Relaxed structures from a DFT study of F on O's site in Si2ON2 (Cmc21)

They can include metastable forms and reference structures, such as a clean host or a free molecule. Learned potentials proposed many of the starting structures, and made any amorphous part.

A periodic cell (FN64O31Si64, charge +1), relaxed in r2SCAN:
160
Lattice="-8.8846 0 9.712 8.8846 0 9.712 -8.8846 11.0019 0" pbc="T T T"
N -6.389 7.562 0.758
Si -1.57 4.679 2.432
Si -6.012 7.415 2.432
Si -2.869 1.931 2.456
Si -7.307 10.167 2.451
O -8.885 9.849 2.648
O -4.441 7.096 2.673
N -1.934 0.685 3.184
N 1.933 0.685 3.184
N -2.498 3.439 3.189
N -6.944 6.182 3.183
N -6.38 8.931 3.185
Si -1.571 0.829 4.868
Si 1.571 0.829 4.868
Si -6.015 3.586 4.851
Si -2.871 3.584 4.865
Si -7.314 6.332 4.856
Si -1.57 6.331 4.856
Si -11.758 9.08 4.863
Si -6.011 9.08 4.864
O 0 1.155 5.106
O -4.444 3.905 5.106
O -8.884 6.659 5.105
O -4.441 9.41 5.106
N -6.387 2.072 5.606
N -2.503 2.068 5.612
N 2.503 2.069 5.612
N -6.945 4.821 5.61
N -1.942 4.822 5.612
N -6.382 7.569 5.61
N -2.498 7.571 5.609
N -10.826 10.319 5.612
N -6.944 10.319 5.612
Si -6 1.942 7.266
Si -2.865 1.922 7.288
Si 2.865 1.922 7.288
Si -7.316 4.678 7.28
Si -1.571 4.671 7.284
Si 1.57 4.671 7.284
Si -11.756 7.424 7.284
Si -6.013 7.424 7.284
Si -2.871 7.414 7.278
Si -10.456 10.171 7.288
Si -7.314 10.172 7.288
Si -1.575 10.16 7.276
O -4.442 1.595 7.534
O 4.442 1.595 7.534
O -8.885 4.338 7.535
O 0 4.344 7.532
O -4.441 7.097 7.532
O -8.885 9.844 7.53
N -6.932 0.687 8.034
N -1.94 0.681 8.04
N 1.94 0.681 8.04
N -6.388 3.434 8.04
N -2.501 3.433 8.04
N 2.501 3.433 8.04
N -10.826 6.184 8.038
N -6.944 6.184 8.038
N -1.942 6.181 8.039
N 1.942 6.181 8.039
N -11.388 8.934 8.04
N -6.381 8.934 8.04
N -2.495 8.928 8.04
Si -7.139 0.791 9.697
Si -1.57 0.825 9.714
Si 1.571 0.825 9.714
Si 7.138 0.79 9.697
Si -11.755 3.603 9.707
Si -6.014 3.603 9.708
Si -2.866 3.574 9.713
Si 2.866 3.574 9.713
Si -10.454 6.338 9.71
Si -7.315 6.338 9.71
Si -1.569 6.32 9.711
Si 1.569 6.321 9.711
Si -14.891 9.049 9.708
Si -2.878 9.049 9.708
Si -11.755 9.081 9.713
Si -6.015 9.082 9.713
F -8.885 1.113 9.925
O 0 1.152 9.963
O -4.444 3.89 9.963
O 4.444 3.89 9.963
O -8.885 6.661 9.961
O 0 6.655 9.959
O -13.332 9.411 9.959
O -4.437 9.411 9.959
N -6.415 2.086 10.482
N -2.503 2.063 10.466
N 2.503 2.064 10.466
N 6.414 2.085 10.483
N -10.824 4.824 10.468
N -6.945 4.824 10.468
N -1.942 4.815 10.466
N 1.942 4.815 10.467
N -11.389 7.569 10.465
N -6.381 7.569 10.465
N -2.496 7.561 10.47
N -15.829 10.308 10.471
N -10.829 10.318 10.469
N -6.941 10.318 10.469
N -1.94 10.308 10.471
Si -2.869 1.922 12.139
Si 2.869 1.922 12.139
Si -7.315 4.679 12.144
Si -1.571 4.67 12.14
Si 1.57 4.671 12.14
Si -11.754 7.425 12.14
Si -6.015 7.425 12.14
Si -2.873 7.415 12.144
Si -10.457 10.174 12.141
Si -7.313 10.174 12.141
Si -6.016 1.932 12.167
Si -1.578 10.167 12.163
O -4.448 1.594 12.374
O 4.447 1.594 12.374
O -8.885 4.337 12.378
O 0 4.343 12.386
O -4.444 7.096 12.386
O -8.885 9.851 12.388
N -1.944 0.683 12.897
N 1.944 0.683 12.897
N -6.386 3.439 12.901
N -2.502 3.432 12.892
N 2.503 3.433 12.892
N -10.823 6.186 12.893
N -6.946 6.186 12.893
N -1.941 6.181 12.895
N -11.386 8.934 12.894
N -6.383 8.935 12.895
N -2.504 8.931 12.897
Si -1.571 0.829 14.566
Si 1.57 0.829 14.566
Si -6.014 3.584 14.577
Si -2.869 3.585 14.563
Si -7.315 6.331 14.568
Si -1.57 6.332 14.568
Si -11.756 9.078 14.565
Si -6.013 9.079 14.566
O 0 1.153 14.822
O -4.441 3.904 14.818
O -8.884 6.659 14.817
O -4.444 9.41 14.817
N -2.499 2.071 15.319
N -6.943 4.822 15.324
N -1.94 4.821 15.322
N -6.387 7.571 15.321
N -2.502 7.569 15.322
N -10.825 10.319 15.325
N -6.945 10.319 15.325
Si -2.885 1.942 16.978
Si -1.569 4.678 16.992
Si -6.014 7.414 16.99
Si -7.31 10.161 16.989
O -4.444 7.097 17.244
O -8.885 9.881 17.266
N -1.953 0.687 17.746
N -2.497 3.434 17.752
N -6.389 8.928 17.752

A periodic cell (FN64O31Si64, charge -1), relaxed in r2SCAN:
160
Lattice="-8.8846 0 9.712 8.8846 0 9.712 -8.8846 11.0019 0" pbc="T T T"
N -2.367 2.07 0.767
N -6.382 7.563 0.75
Si -2.826 1.92 2.397
Si -1.58 4.685 2.425
Si -6.012 7.416 2.423
Si -7.318 10.156 2.439
O -4.438 7.096 2.667
O -8.881 9.839 2.736
N -1.913 0.699 3.193
N 1.934 0.665 3.201
N -2.498 3.44 3.182
N -6.941 6.174 3.177
N -6.378 8.921 3.188
Si -11.748 9.101 4.838
Si -1.567 0.84 4.863
Si 1.572 0.821 4.871
Si -6.016 3.57 4.863
Si -2.871 3.582 4.851
Si -7.308 6.327 4.851
Si -1.573 6.336 4.861
Si -6.012 9.074 4.859
O 0.005 1.167 5.14
O -4.444 3.902 5.1
O -8.882 6.657 5.087
O -4.441 9.405 5.103
N -6.398 2.065 5.623
N -2.512 2.073 5.617
N 2.518 2.056 5.617
N -6.93 4.823 5.604
N -1.945 4.825 5.614
N -6.381 7.565 5.613
N -2.488 7.585 5.615
N -10.825 10.332 5.614
N -6.945 10.309 5.619
Si -6.073 1.904 7.313
Si -2.911 1.932 7.286
Si 2.915 1.912 7.288
Si -7.319 4.685 7.274
Si -1.58 4.679 7.291
Si 1.574 4.658 7.291
Si -11.758 7.445 7.274
Si -6.001 7.426 7.286
Si -2.856 7.456 7.294
Si -10.46 10.192 7.287
Si -7.305 10.174 7.295
O -8.902 4.444 7.447
O -4.483 1.59 7.544
O 4.485 1.566 7.532
O -0.005 4.33 7.543
O -4.427 7.108 7.526
O -8.885 9.872 7.547
N -1.958 0.702 8.037
N 1.966 0.683 8.041
N -6.426 3.43 8.036
N 2.533 3.43 8.039
N -2.545 3.453 8.037
N -10.839 6.211 8.034
N -6.921 6.186 8.04
N -1.929 6.203 8.034
N 1.94 6.177 8.037
N -6.37 8.937 8.044
N -11.393 8.953 8.037
N -2.502 8.972 8.033
N -7.027 0.674 8.054
F -9.178 2.512 9.183
Si -7.593 0.782 9.73
Si -1.573 0.845 9.708
Si 1.583 0.826 9.711
Si 7.732 1.024 9.654
Si -6.111 3.533 9.719
Si -11.69 3.556 9.717
Si -2.926 3.583 9.712
Si 2.912 3.566 9.717
Si -10.454 6.35 9.704
Si -7.305 6.342 9.708
Si 1.581 6.316 9.714
Si -1.584 6.35 9.713
Si -14.915 9.092 9.719
Si -11.764 9.095 9.713
Si -5.973 9.09 9.716
Si -2.806 9.177 9.72
O 0.006 1.147 9.942
O -8.878 6.691 9.934
O -4.516 3.796 9.978
O 4.488 3.833 9.992
O 0.003 6.602 9.973
O -13.336 9.412 9.964
O -4.408 9.442 9.967
N -1.835 10.394 10.433
N -6.584 2.049 10.474
N -2.487 2.088 10.463
N 2.501 2.064 10.468
N -6.957 4.833 10.47
N -2.017 4.846 10.461
N 1.981 4.811 10.465
N -10.829 4.853 10.467
N -11.379 7.59 10.467
N -6.363 7.575 10.464
N -2.475 7.62 10.454
N -15.857 10.3 10.482
N -10.834 10.337 10.464
N -6.932 10.316 10.465
Si -6.078 1.909 12.11
Si -2.901 1.935 12.125
Si 2.896 1.917 12.136
Si -7.321 4.676 12.141
Si -1.595 4.686 12.125
Si 1.574 4.661 12.132
Si -11.752 7.434 12.138
Si -6.003 7.424 12.139
Si -2.857 7.46 12.121
Si -10.468 10.193 12.138
Si -7.307 10.177 12.137
Si -1.549 10.206 12.103
O -4.485 1.612 12.299
O -0.013 4.351 12.334
O 4.474 1.606 12.35
O -8.893 4.365 12.398
O -4.428 7.113 12.377
O -8.889 9.887 12.383
N -1.98 0.696 12.892
N 1.974 0.675 12.896
N -6.411 3.421 12.894
N -2.522 3.445 12.886
N 2.495 3.421 12.899
N -10.828 6.197 12.899
N -6.928 6.181 12.898
N -1.938 6.205 12.879
N -11.385 8.944 12.894
N -6.394 8.928 12.896
N -2.498 8.969 12.876
Si -1.584 0.844 14.563
Si 1.576 0.826 14.565
Si -6.025 3.568 14.563
Si -2.883 3.591 14.564
Si -7.309 6.325 14.571
Si -1.575 6.347 14.554
Si -11.749 9.092 14.572
Si -6.014 9.08 14.568
O -0.001 1.152 14.768
O -4.458 3.912 14.8
O -8.881 6.654 14.81
O -4.441 9.41 14.803
N -2.497 2.089 15.319
N -6.952 4.809 15.325
N -1.974 4.847 15.307
N -6.386 7.569 15.324
N -2.493 7.593 15.312
N -10.833 10.338 15.319
N -6.936 10.32 15.323
Si -2.818 1.924 17.013
Si -1.6 4.701 16.982
Si -6.02 7.426 16.999
Si -10.44 10.203 16.997
Si -7.326 10.167 16.996
O -4.444 7.108 17.228
O -8.884 9.77 17.196
N -1.821 0.722 17.732
N -2.54 3.472 17.727
N -6.383 8.936 17.753

A periodic cell (FN64O31Si64, charge -2, atomic moments summing to 0.3 μB), relaxed in r2SCAN:
160
Lattice="-8.8846 0 9.712 8.8846 0 9.712 -8.8846 11.0019 0" pbc="T T T"
N -6.375 7.564 0.748
Si -2.828 1.927 2.393
Si -1.584 4.694 2.425
Si -6.017 7.436 2.424
Si -10.41 10.234 2.394
Si -7.344 10.181 2.437
O -4.441 7.114 2.671
O -8.884 9.808 2.803
N -1.949 0.699 3.215
N 1.967 0.662 3.221
N -2.492 3.45 3.188
N -6.939 6.185 3.176
N -6.384 8.934 3.188
Si -11.742 9.113 4.835
Si -1.569 0.847 4.866
Si 1.579 0.825 4.873
Si -6.011 3.579 4.863
Si -2.864 3.591 4.854
Si -7.307 6.337 4.851
Si -1.573 6.349 4.859
Si -6.016 9.085 4.854
O 0.008 1.163 5.133
O -4.439 3.914 5.099
O -8.881 6.663 5.087
O -4.444 9.411 5.103
N -6.386 2.076 5.616
N -2.494 2.091 5.626
N 2.512 2.067 5.624
N -6.928 4.832 5.603
N -1.946 4.841 5.617
N -6.382 7.574 5.615
N -2.485 7.598 5.616
N -10.828 10.342 5.627
N -6.94 10.316 5.631
Si -6.061 1.901 7.314
Si -2.894 1.948 7.29
Si 2.913 1.924 7.291
Si -7.315 4.686 7.276
Si -1.578 4.694 7.291
Si 1.576 4.668 7.286
Si -6 7.434 7.287
Si -11.756 7.457 7.276
Si -2.851 7.475 7.296
Si -10.459 10.202 7.295
Si -7.304 10.183 7.302
O -8.9 4.46 7.446
O -4.462 1.62 7.538
O 4.48 1.59 7.535
O -0.003 4.353 7.535
O -4.425 7.124 7.525
O -8.884 9.877 7.554
N -6.987 0.675 8.045
N -1.95 0.713 8.045
N 1.966 0.692 8.048
N -6.419 3.436 8.03
N 2.519 3.437 8.043
N -2.524 3.464 8.046
N -10.839 6.223 8.038
N -6.919 6.192 8.04
N -1.932 6.213 8.036
N 1.947 6.183 8.035
N -6.371 8.943 8.049
N -11.393 8.964 8.044
N -2.496 8.984 8.037
F -9.177 2.546 9.217
Si -7.684 0.758 9.748
Si 1.585 0.836 9.718
Si -1.573 0.854 9.716
Si 7.815 1.01 9.726
Si -6.106 3.517 9.717
Si -11.701 3.551 9.722
Si -2.921 3.595 9.716
Si 2.906 3.581 9.717
Si -7.302 6.338 9.709
Si 1.581 6.328 9.711
Si -10.456 6.354 9.709
Si -1.583 6.36 9.714
Si -14.925 9.103 9.719
Si -11.769 9.106 9.718
Si -5.973 9.095 9.719
Si -2.801 9.184 9.724
O -8.877 6.686 9.94
O 0.008 1.158 9.955
O -4.508 3.83 9.964
O 4.475 3.88 9.975
O 0.003 6.628 9.962
O -13.341 9.418 9.965
O -4.408 9.441 9.967
N -1.828 10.376 10.445
N -6.563 2.036 10.458
N -2.491 2.096 10.467
N 2.506 2.076 10.47
N 6.469 2.067 10.471
N -6.952 4.83 10.468
N 1.961 4.817 10.464
N -10.839 4.86 10.471
N -2 4.852 10.464
N -11.376 7.601 10.471
N -6.366 7.579 10.465
N -2.482 7.618 10.455
N -15.876 10.286 10.488
N -10.839 10.348 10.471
N -6.929 10.325 10.468
Si -6.087 1.909 12.095
Si -2.904 1.947 12.132
Si 2.894 1.93 12.14
Si -7.32 4.678 12.137
Si -1.595 4.696 12.131
Si 1.572 4.674 12.134
Si -11.755 7.449 12.142
Si -6 7.432 12.139
Si -2.853 7.477 12.125
Si -10.468 10.207 12.145
Si -7.307 10.189 12.141
O -4.484 1.633 12.314
O 4.466 1.625 12.371
O -8.894 4.398 12.4
O -0.014 4.365 12.354
O -4.425 7.125 12.38
O -8.889 9.889 12.38
N -1.974 0.711 12.896
N 1.964 0.69 12.895
N -6.419 3.423 12.894
N 2.494 3.436 12.898
N -2.519 3.456 12.892
N -10.836 6.209 12.9
N -6.921 6.187 12.894
N -1.94 6.215 12.881
N -6.392 8.938 12.893
N -11.384 8.959 12.899
N -2.493 8.982 12.878
Si 1.58 0.836 14.57
Si -1.583 0.857 14.573
Si -6.028 3.571 14.559
Si -2.883 3.598 14.572
Si -7.305 6.332 14.565
Si -1.576 6.356 14.556
Si -11.748 9.11 14.579
Si -6.011 9.089 14.567
O 0.002 1.163 14.774
O -4.46 3.918 14.796
O -8.879 6.662 14.803
O -4.437 9.412 14.803
N -2.496 2.101 15.328
N -6.948 4.819 15.322
N -1.975 4.858 15.311
N -6.383 7.575 15.321
N -2.487 7.604 15.317
N -6.929 10.328 15.314
N -10.841 10.355 15.325
Si -2.809 1.924 17.033
Si -1.601 4.706 16.989
Si -6.019 7.439 16.999
Si -10.43 10.231 17.013
Si -7.323 10.189 16.997
O -8.879 9.753 17.131
O -4.442 7.117 17.227
N -2.543 3.486 17.73
N -1.824 0.735 17.75
N -6.384 8.941 17.75

A periodic cell (FN64O31Si64, atomic moments summing to 0.5 μB), relaxed in r2SCAN:
160
Lattice="-8.8846 0 9.712 8.8846 0 9.712 -8.8846 11.0019 0" pbc="T T T"
N -6.392 7.507 0.775
Si -2.878 1.923 2.436
Si -1.571 4.669 2.428
Si -6.012 7.409 2.446
Si -7.285 10.188 2.408
O -8.865 9.864 2.624
O -4.435 7.09 2.678
N -1.937 0.683 3.178
N 1.959 0.686 3.187
N -2.502 3.432 3.181
N -6.942 6.168 3.189
N -6.392 8.924 3.189
Si -6.013 3.589 4.839
Si -1.561 0.827 4.851
Si 1.582 0.822 4.856
Si -2.864 3.583 4.855
Si -7.312 6.328 4.86
Si -1.569 6.33 4.858
Si -11.75 9.079 4.855
Si -6.013 9.075 4.855
O 0.01 1.145 5.098
O -4.439 3.905 5.094
O -8.883 6.657 5.105
O -4.441 9.402 5.105
N -6.397 2.08 5.578
N -2.473 2.076 5.602
N 2.501 2.069 5.613
N -6.941 4.819 5.608
N -1.938 4.821 5.612
N -6.381 7.566 5.613
N -2.496 7.569 5.612
N -10.825 10.321 5.609
N -6.935 10.317 5.614
Si -6 1.956 7.231
Si -2.842 1.935 7.272
Si 2.866 1.918 7.285
Si -7.307 4.674 7.283
Si -1.562 4.676 7.284
Si 1.578 4.669 7.285
Si -11.749 7.416 7.284
Si -6.009 7.423 7.284
Si -2.864 7.423 7.284
Si -10.456 10.173 7.283
Si -7.311 10.171 7.284
Si -1.558 10.176 7.287
O 4.44 1.594 7.529
O -4.421 1.664 7.464
O -8.88 4.349 7.527
O 0.008 4.348 7.529
O -4.436 7.103 7.533
O -8.883 9.849 7.528
N -6.839 0.688 8.024
N -1.948 0.68 8.039
N 1.937 0.679 8.04
N -6.369 3.445 8.03
N -2.465 3.429 8.044
N 2.5 3.427 8.039
N -10.821 6.177 8.042
N -6.935 6.184 8.039
N -1.939 6.182 8.04
N 1.948 6.173 8.042
N -11.372 8.925 8.038
N -6.384 8.932 8.039
N -2.485 8.932 8.039
Si -6.198 0.641 9.639
Si -1.587 0.826 9.715
Si 1.562 0.822 9.713
Si 7.239 0.823 9.71
Si -11.769 3.586 9.711
Si -6 3.602 9.706
Si -2.862 3.585 9.709
Si 2.862 3.567 9.714
Si -10.437 6.315 9.713
Si -7.298 6.328 9.712
Si -1.574 6.326 9.713
Si 1.561 6.299 9.712
Si -14.866 8.975 9.724
Si -11.718 9.045 9.715
Si -6.015 9.079 9.711
Si -2.873 9.071 9.708
O -4.426 3.956 9.919
F -8.988 1.15 9.978
O -0.011 1.149 9.958
O 4.43 3.907 9.96
O -8.868 6.645 9.955
O -0.003 6.647 9.958
O -13.293 9.247 9.986
O -4.442 9.405 9.952
N -6.339 2.113 10.51
N -2.518 2.068 10.47
N 2.497 2.055 10.465
N 6.35 2.072 10.468
N -10.821 4.809 10.464
N -6.932 4.823 10.473
N -1.934 4.818 10.471
N 1.918 4.792 10.463
N -11.334 7.554 10.483
N -6.377 7.569 10.468
N -2.5 7.567 10.468
N -15.711 10.273 10.476
N -10.835 10.316 10.467
N -6.95 10.313 10.464
N -1.96 10.319 10.467
Si -2.871 1.925 12.15
Si 2.866 1.915 12.138
Si -7.314 4.682 12.144
Si -1.571 4.673 12.143
Si 1.567 4.664 12.139
Si -11.745 7.417 12.145
Si -6.011 7.427 12.143
Si -2.865 7.425 12.143
Si -10.459 10.172 12.141
Si -7.316 10.169 12.139
Si -1.56 10.176 12.135
Si -6.008 1.953 12.182
O -4.437 1.609 12.441
O 4.437 1.587 12.391
O -8.883 4.347 12.387
O -0.003 4.34 12.394
O -4.438 7.104 12.39
O -8.888 9.844 12.382
N -1.939 0.682 12.895
N 1.936 0.677 12.891
N -2.498 3.436 12.899
N 2.505 3.432 12.881
N -6.388 3.455 12.915
N -10.822 6.176 12.9
N -6.944 6.192 12.896
N -1.939 6.183 12.895
N -11.383 8.932 12.897
N -6.384 8.936 12.896
N -2.481 8.934 12.895
Si -1.572 0.825 14.569
Si 1.568 0.819 14.565
Si -6.012 3.586 14.583
Si -2.868 3.58 14.571
Si -7.311 6.334 14.571
Si -1.569 6.33 14.569
Si -11.753 9.078 14.57
Si -6.015 9.083 14.571
O -0.001 1.152 14.814
O -4.439 3.907 14.825
O -8.882 6.658 14.819
O -4.438 9.403 14.808
N -2.5 2.068 15.322
N -6.937 4.826 15.328
N -1.94 4.82 15.323
N -6.379 7.568 15.323
N -2.497 7.569 15.322
N -10.823 10.317 15.326
N -6.944 10.316 15.329
Si -2.876 1.927 16.992
Si -1.567 4.67 16.995
Si -6.01 7.412 16.993
Si -7.288 10.19 17.022
O -4.436 7.085 17.237
O -8.868 9.883 17.25
N -1.955 0.684 17.75
N -2.504 3.435 17.751
N -6.379 8.912 17.763

A periodic cell (FN32O15Si32, charge -1), relaxed in r2SCAN:
80
Lattice="8.8846 -5.5009 0 -8.8846 -5.5009 0 0 -5.5009 -9.712" pbc="T T T"
Si -1.213 -15.645 -9.702
O -4.441 -12.654 -9.451
O 4.441 -12.654 -9.457
O 0.002 -9.866 -9.495
N -2.322 -14.421 -8.982
N 2.323 -14.429 -8.99
N -7.034 -11.666 -8.983
N -1.971 -11.658 -8.966
N 1.97 -11.665 -8.974
N 7.034 -11.664 -8.972
N -2.466 -8.901 -8.972
N 2.468 -8.904 -8.979
F -0.043 -15.403 -8.073
Si -1.584 -11.81 -7.299
Si 1.587 -11.812 -7.305
Si -6.081 -9.095 -7.34
Si -2.894 -9.061 -7.318
Si 2.896 -9.061 -7.324
Si 6.083 -9.089 -7.332
Si -1.545 -6.325 -7.282
Si 1.542 -6.327 -7.291
O -4.481 -9.366 -7.174
O 4.482 -9.358 -7.178
O 0.002 -12.068 -7.064
O -0.001 -6.728 -6.933
N 2.508 -7.569 -6.551
N -2.455 -13.083 -6.538
N 2.461 -13.087 -6.548
N -6.876 -10.361 -6.502
N 6.858 -10.364 -6.488
N -2.001 -10.315 -6.536
N 2.006 -10.317 -6.544
N -2.508 -7.571 -6.542
Si -1.58 -10.164 -4.874
Si 1.589 -10.167 -4.881
Si -6.025 -7.433 -4.881
Si -2.87 -7.422 -4.867
Si 2.877 -7.423 -4.877
Si 6.033 -7.424 -4.872
Si -1.587 -4.679 -4.855
Si 1.583 -4.682 -4.862
O 0.006 -9.848 -4.682
O -4.45 -7.109 -4.641
O 4.455 -7.103 -4.643
O 0 -4.366 -4.641
N -1.942 -11.674 -4.115
N 1.948 -11.682 -4.129
N -6.39 -8.932 -4.103
N -2.487 -8.925 -4.099
N 2.502 -8.929 -4.112
N 6.399 -8.922 -4.093
N -1.955 -6.184 -4.092
N 1.955 -6.189 -4.102
Si -7.309 -6.317 -2.451
Si -2.831 -9.092 -2.41
Si 2.848 -9.09 -2.424
Si -1.579 -6.319 -2.426
Si 1.581 -6.321 -2.434
Si 7.323 -6.306 -2.436
Si -2.878 -3.554 -2.425
Si 2.892 -3.563 -2.433
O 0.007 -12.198 -2.233
O -4.42 -9.401 -2.192
O 4.434 -9.392 -2.191
O 0.002 -6.627 -2.183
N -1.881 -10.306 -1.671
N 1.908 -10.316 -1.696
N -2.495 -7.56 -1.676
N 2.497 -7.563 -1.686
N -6.369 -7.549 -1.691
N 6.382 -7.542 -1.682
N -1.952 -4.804 -1.682
N 1.959 -4.807 -1.688
Si 1.245 -10.152 -0.034
Si -2.849 -7.445 0.001
Si 2.852 -7.449 -0.008
Si -1.578 -4.657 -0.012
Si 1.58 -4.66 -0.018
Si -2.837 -1.873 -0.001
Si 2.842 -1.877 -0.007

A periodic cell (FN32O15Si32, charge -1), relaxed in r2SCAN:
80
Lattice="8.8846 -5.5009 0 -8.8846 -5.5009 0 0 -5.5009 -9.712" pbc="T T T"
Si 2.887 -12.947 -9.702
Si 2.858 -7.379 -9.699
Si 1.212 -15.634 -9.628
O -4.416 -12.673 -9.458
O 4.477 -12.642 -9.451
O 0.021 -9.885 -9.493
N -2.3 -14.439 -9.005
N 2.379 -14.42 -8.971
N -7.001 -11.669 -8.957
N -1.95 -11.671 -8.981
N 2.005 -11.663 -8.952
N 7.062 -11.669 -8.994
N -2.436 -8.907 -8.988
N 2.484 -8.907 -8.96
F 0.225 -15.379 -8.064
Si 6.104 -9.103 -7.354
Si -1.564 -11.819 -7.313
Si 1.607 -11.819 -7.289
Si -6.041 -9.09 -7.317
Si -2.857 -9.058 -7.332
Si 2.917 -9.075 -7.306
Si -1.504 -6.327 -7.301
Si 1.591 -6.328 -7.266
O 4.506 -9.39 -7.177
O -4.439 -9.342 -7.17
O 0.019 -12.083 -7.074
O 0.038 -6.713 -6.931
N -2.449 -13.092 -6.563
N -1.973 -10.319 -6.556
N -2.471 -7.565 -6.561
N 2.472 -13.09 -6.519
N -6.782 -10.381 -6.461
N 6.929 -10.353 -6.522
N 2.024 -10.326 -6.521
N 2.535 -7.587 -6.526
Si -1.567 -10.175 -4.891
Si 1.601 -10.169 -4.858
Si -6.01 -7.421 -4.855
Si -2.851 -7.421 -4.889
Si 2.892 -7.435 -4.85
Si 6.045 -7.446 -4.895
Si -1.545 -4.685 -4.873
Si 1.628 -4.684 -4.842
O 0.013 -9.856 -4.676
O -4.427 -7.094 -4.649
O 4.474 -7.127 -4.632
O 0.038 -4.367 -4.65
N -1.927 -11.694 -4.149
N 1.968 -11.673 -4.091
N -6.374 -8.919 -4.079
N -2.488 -8.934 -4.13
N 2.499 -8.93 -4.078
N 6.415 -8.944 -4.114
N -1.92 -6.193 -4.113
N 1.984 -6.189 -4.078
Si 7.321 -6.334 -2.473
Si -2.841 -9.088 -2.447
Si 2.839 -9.103 -2.385
Si -7.312 -6.297 -2.411
Si -1.553 -6.326 -2.442
Si 1.606 -6.324 -2.414
Si -2.879 -3.577 -2.443
Si 2.889 -3.551 -2.411
O 0.002 -12.202 -2.233
O -4.42 -9.38 -2.185
O 4.435 -9.421 -2.194
O 0.023 -6.632 -2.178
N -1.913 -10.329 -1.73
N -2.472 -7.572 -1.698
N 2.523 -7.561 -1.664
N 6.383 -7.56 -1.704
N -6.373 -7.541 -1.665
N -1.935 -4.814 -1.697
N 1.975 -4.808 -1.67
N 1.875 -10.3 -1.636
Si -1.263 -10.166 -0.093
Si -2.828 -7.454 -0.018
Si -1.556 -4.669 -0.027
Si 1.604 -4.666 0
Si -2.814 -1.885 -0.017

A periodic cell (FN32O15Si32, charge -2, atomic moments summing to 0.3 μB), relaxed in r2SCAN:
80
Lattice="8.8846 -5.5009 0 -8.8846 -5.5009 0 0 -5.5009 -9.712" pbc="T T T"
Si 1.094 -15.567 -9.681
Si 2.852 -12.959 -9.688
Si 1.586 -10.153 -9.7
Si -2.844 -7.364 -9.701
Si 2.847 -7.347 -9.679
O -4.416 -12.677 -9.452
O 4.441 -12.629 -9.458
O -0.001 -9.864 -9.493
N -2.326 -14.46 -8.994
N 2.4 -14.434 -8.959
N -1.957 -11.673 -8.971
N 6.99 -11.651 -8.961
N -2.473 -8.908 -8.972
N 1.975 -11.656 -8.945
N -6.982 -11.631 -8.948
N 2.468 -8.894 -8.95
F 0.192 -15.365 -8.016
Si 6.081 -9.109 -7.353
Si -1.576 -11.825 -7.303
Si 1.591 -11.819 -7.28
Si -6.045 -9.091 -7.317
Si -2.868 -9.056 -7.31
Si 2.892 -9.058 -7.296
Si -1.53 -6.317 -7.302
Si 1.568 -6.297 -7.285
O 4.479 -9.374 -7.143
O -4.444 -9.339 -7.104
O 0.005 -12.085 -7.046
O 0.017 -6.698 -6.934
N -2.463 -13.096 -6.552
N 2.464 -13.086 -6.512
N 6.893 -10.354 -6.498
N -1.979 -10.323 -6.545
N 2.001 -10.319 -6.518
N -2.467 -7.57 -6.537
N 2.496 -7.573 -6.52
N -6.794 -10.371 -6.446
Si -1.584 -10.181 -4.876
Si 1.589 -10.17 -4.851
Si -6.018 -7.418 -4.851
Si -2.855 -7.422 -4.875
Si 2.864 -7.425 -4.852
Si 6.023 -7.444 -4.886
Si -1.567 -4.68 -4.859
Si 1.612 -4.674 -4.834
O -0.001 -9.87 -4.663
O -4.433 -7.099 -4.644
O 4.45 -7.126 -4.638
O 0.018 -4.361 -4.644
N -1.962 -11.691 -4.135
N 1.975 -11.666 -4.088
N -6.387 -8.911 -4.064
N -2.494 -8.932 -4.117
N 2.475 -8.919 -4.08
N 6.397 -8.936 -4.094
N -1.939 -6.186 -4.095
N 1.97 -6.177 -4.066
Si 7.319 -6.337 -2.456
Si -2.834 -9.092 -2.429
Si 2.804 -9.095 -2.383
Si -7.33 -6.3 -2.405
Si -1.575 -6.319 -2.424
Si 1.592 -6.311 -2.401
Si -2.905 -3.564 -2.423
Si 2.888 -3.54 -2.395
O -0.005 -12.271 -2.315
O -4.421 -9.385 -2.182
O 4.405 -9.407 -2.195
O 0.006 -6.585 -2.18
N -1.889 -10.325 -1.734
N 1.835 -10.294 -1.661
N -2.488 -7.567 -1.688
N 2.503 -7.552 -1.659
N 6.366 -7.554 -1.681
N -6.375 -7.532 -1.651
N -1.972 -4.81 -1.678
N 1.97 -4.797 -1.656
Si -1.17 -10.148 -0.106
Si -2.827 -7.477 0
Si -1.582 -4.664 -0.01
